Relaxed structures: In5AlAs2Sb4

In In5AlAs2Sb4, one Sb atom in 12 (site 2 of 4) was replaced by P or Te. All runs used one cell of 36 atoms, in which the atoms and the lattice relaxed.

In5AlAs2Sb4 (P1), relaxed in r2SCAN:
36
Lattice="-2.0591 -4.4794 8.7418 -7.7387 -2.2392 -8.7456 9.797 -6.7175 0.0047" pbc="T T T"
In -1.576 -6.718 -7.415
In -5.283 -4.478 -5.782
Sb -3.626 -6.718 -5.459
Sb -3.625 -2.239 -5.459
In 1.144 -8.957 -4.328
As 2.591 -6.718 -3.96
As -7.206 -4.479 -3.964
In -2.643 -6.718 -2.821
In -2.642 -2.239 -2.821
Sb -0.986 -8.957 -2.456
Sb -0.986 -4.479 -2.457
In 3.663 -6.718 -1.508
In -6.135 -4.479 -1.512
As 5.11 -8.957 -1.123
As -4.687 -6.719 -1.127
As 5.11 -4.479 -1.123
Al 0.021 -8.958 -0.007
Al -9.776 -6.719 -0.012
Al 0.021 -4.479 -0.008
Sb 1.471 -11.197 0.318
Sb 1.472 -6.718 0.318
Sb 1.472 -2.24 0.318
In 6.162 -8.957 1.331
In -3.635 -6.718 1.327
Sb -1.968 -8.958 1.762
Sb 7.829 -6.718 1.766
Sb -1.968 -4.479 1.762
In 2.455 -11.197 2.964
In 2.455 -6.718 2.964
Sb 4.113 -8.957 3.287
In -0.914 -8.958 4.414
In -0.914 -4.479 4.413
As 0.532 -6.718 4.781
In 5.096 -8.957 5.925
Sb -3.045 -4.479 6.285
In 1.604 -6.719 7.234

In5AlAs2Sb4 (P1), relaxed in PBEsol:
36
Lattice="-2.0498 -4.4575 8.6981 -7.7042 -2.2278 -8.7017 9.7529 -6.6837 0.0051" pbc="T T T"
In -1.57 -6.684 -7.378
In -5.26 -4.455 -5.751
Sb -3.608 -6.683 -5.431
Sb -3.608 -2.227 -5.432
In 1.137 -8.912 -4.307
As 2.576 -6.684 -3.94
As -7.177 -4.456 -3.945
In -2.631 -6.684 -2.807
In -2.63 -2.228 -2.807
Sb -0.982 -8.913 -2.447
Sb -0.982 -4.456 -2.447
In 3.647 -6.684 -1.501
In -6.106 -4.457 -1.505
As 5.087 -8.913 -1.118
As -4.667 -6.685 -1.123
As 5.087 -4.456 -1.118
Al 0.022 -8.913 -0.005
Al -9.731 -6.686 -0.009
Al 0.022 -4.457 -0.005
Sb 1.47 -11.141 0.318
Sb 1.47 -6.685 0.317
Sb 1.471 -2.229 0.317
In 6.133 -8.912 1.325
In -3.62 -6.685 1.32
Sb -1.963 -8.913 1.756
Sb 7.79 -6.684 1.761
Sb -1.963 -4.457 1.756
In 2.444 -11.14 2.951
In 2.444 -6.684 2.951
Sb 4.095 -8.912 3.271
In -0.912 -8.913 4.391
In -0.912 -4.457 4.39
As 0.526 -6.685 4.757
In 5.073 -8.913 5.896
Sb -3.031 -4.457 6.25
In 1.598 -6.686 7.197

P substituting for Sb (site 2 of 4) in In5AlAs2Sb4 (P1), 1 in 12, relaxed in r2SCAN:
36
Lattice="-2.0431 -4.4524 8.6851 -7.7009 -2.2257 -8.6941 9.7431 -6.6769 0.01" pbc="T T T"
In -1.578 -6.668 -7.371
In -5.227 -4.421 -5.777
Sb -3.614 -6.678 -5.425
In 1.135 -8.905 -4.323
In 1.137 -4.449 -4.241
As -7.178 -4.468 -3.998
As 2.58 -6.686 -3.909
In -2.644 -6.677 -2.799
In -2.647 -2.22 -2.803
Sb -0.982 -8.905 -2.44
Sb -1.005 -4.449 -2.369
In -6.111 -4.468 -1.537
In 3.628 -6.681 -1.449
As 5.086 -8.929 -1.076
As -4.648 -6.665 -1.072
Al 0.014 -8.906 0.011
Al -0.156 -4.453 0.146
Sb 1.468 -11.129 0.313
Sb 1.405 -6.646 0.341
Sb 1.406 -2.259 0.324
In 6.258 -9.054 1.338
In -3.479 -6.534 1.345
Sb 7.786 -6.701 1.721
P -1.948 -4.452 1.736
Sb -1.957 -8.879 1.79
In 2.468 -6.709 2.935
In 2.443 -11.126 2.953
Sb 4.149 -8.931 3.241
Sb -5.598 -6.646 3.235
In -0.954 -4.45 4.187
As 0.525 -6.651 4.725
In 5.066 -8.911 5.886
Sb -2.997 -4.455 6.173
In 1.567 -6.659 7.201
As 3.023 -8.892 7.566
Al -2.011 -4.45 8.635

P substituting for Sb (site 2 of 4) in In5AlAs2Sb4 (P1), 1 in 12, relaxed in PBEsol:
36
Lattice="-2.0344 -4.4324 8.6416 -7.6635 -2.2149 -8.6491 9.6967 -6.6456 0.0094" pbc="T T T"
In -1.572 -6.636 -7.332
In -5.2 -4.397 -5.748
Sb -3.598 -6.647 -5.397
In 1.127 -8.864 -4.303
In 1.131 -4.428 -4.216
As -7.146 -4.448 -3.979
As 2.566 -6.656 -3.887
In -2.631 -6.646 -2.785
In -2.634 -2.208 -2.789
Sb -0.977 -8.863 -2.43
Sb -1.001 -4.428 -2.358
In -6.08 -4.449 -1.53
In 3.613 -6.651 -1.44
As 5.061 -8.888 -1.069
As -4.626 -6.636 -1.064
Al 0.016 -8.865 0.013
Al -0.159 -4.433 0.15
Sb 1.467 -11.077 0.312
Sb 1.4 -6.613 0.337
Sb 1.401 -2.251 0.321
In 6.23 -9.013 1.333
In -3.461 -6.504 1.341
Sb 7.745 -6.668 1.712
P -1.947 -4.432 1.734
Sb -1.951 -8.839 1.787
In 2.431 -11.073 2.941
In 2.456 -6.68 2.919
Sb 4.131 -8.89 3.224
Sb -5.57 -6.614 3.218
In -0.952 -4.43 4.163
As 0.52 -6.619 4.701
In 5.043 -8.87 5.857
Sb -2.982 -4.435 6.138
In 1.558 -6.628 7.165
As 3.007 -8.85 7.526
Al -1.999 -4.43 8.592

Te substituting for Sb (site 2 of 4) in In5AlAs2Sb4 (P1), 1 in 12, relaxed in r2SCAN:
36
Lattice="-2.0755 -4.4941 8.7617 -7.754 -2.2476 -8.755 9.827 -6.7381 -0.006" pbc="T T T"
In -1.568 -6.739 -7.432
In -5.264 -4.497 -5.795
Sb -3.617 -6.74 -5.47
Sb -3.639 -2.228 -5.457
In 1.148 -8.979 -4.331
As 2.597 -6.74 -3.976
As -7.204 -4.471 -3.987
In -2.65 -6.75 -2.822
In -2.644 -2.251 -2.817
Sb -0.989 -8.986 -2.462
Sb -1.004 -4.499 -2.452
In 3.667 -6.727 -1.52
In -6.169 -4.493 -1.509
As 5.112 -8.989 -1.155
As -4.717 -6.737 -1.147
As 5.126 -4.494 -1.13
Al 0.021 -8.985 -0.013
Al 0.053 -4.495 -0.026
Sb 1.464 -11.233 0.309
Sb 1.473 -6.744 0.324
Sb 1.473 -2.245 0.32
In 6.113 -8.888 1.305
In -3.714 -6.838 1.311
Sb -1.959 -8.993 1.775
Sb 7.872 -6.733 1.753
Te -1.977 -4.494 1.773
In 2.44 -11.231 2.96
In 2.488 -6.736 2.964
Sb 4.114 -9.004 3.3
In -0.926 -8.993 4.446
In -0.843 -4.493 4.547
As 0.55 -6.763 4.776
In 5.102 -8.972 5.944
Sb -3.079 -4.491 6.29
In 1.599 -6.754 7.249
Al -2.048 -4.496 8.738

Te substituting for Sb (site 2 of 4) in In5AlAs2Sb4 (P1), 1 in 12, relaxed in PBEsol:
36
Lattice="-2.072 -4.4706 8.7205 -7.7131 -2.2347 -8.7067 9.783 -6.7024 -0.0121" pbc="T T T"
In -1.558 -6.702 -7.394
In -5.232 -4.471 -5.762
Sb -3.594 -6.703 -5.442
Sb -3.618 -2.212 -5.428
In 1.14 -8.932 -4.31
As 2.584 -6.704 -3.957
As -7.17 -4.445 -3.966
In -2.636 -6.715 -2.807
In -2.63 -2.238 -2.803
Sb -0.983 -8.937 -2.451
Sb -1 -4.475 -2.44
In 3.65 -6.692 -1.512
In -6.143 -4.47 -1.497
As 5.09 -8.942 -1.156
As -4.694 -6.701 -1.141
As 5.104 -4.47 -1.131
Al 0.025 -8.937 -0.009
Al -9.754 -6.707 -0.011
Al 0.054 -4.471 -0.021
Sb 1.463 -11.173 0.307
Sb 1.473 -6.709 0.323
Sb 1.472 -2.232 0.319
In 6.087 -8.845 1.297
In -3.696 -6.798 1.311
Sb 7.836 -6.696 1.738
Sb -1.951 -8.946 1.772
Te -1.971 -4.47 1.77
In 2.425 -11.17 2.947
In 2.479 -6.7 2.95
Sb 4.095 -8.957 3.282
In -0.931 -8.945 4.43
In -0.851 -4.469 4.522
As 0.544 -6.727 4.75
In 5.075 -8.923 5.911
Sb -3.071 -4.466 6.258
In 1.584 -6.717 7.214
